Relaxed structures: ScAuSn

Hydrostatic pressure was applied to ScAuSn. The atoms and the lattice relaxed at each pressure.

ScAuSn (F-43m), at 3 GPa, relaxed in PBEsol (Quantum ESPRESSO):
{"group": "F-43m", "cell": {"a": 6.356}, "sites": [["Au", "4c", 0.25, 0.25, 0.25], ["Sc", "4b", 0, 0, 0.5], ["Sn", "4a", 0, 0, 0]]}

ScAuSn (F-43m), at 6 GPa, relaxed in PBEsol (Quantum ESPRESSO):
{"group": "F-43m", "cell": {"a": 6.304}, "sites": [["Au", "4c", 0.25, 0.25, 0.25], ["Sc", "4b", 0, 0, 0.5], ["Sn", "4a", 0, 0, 0]]}
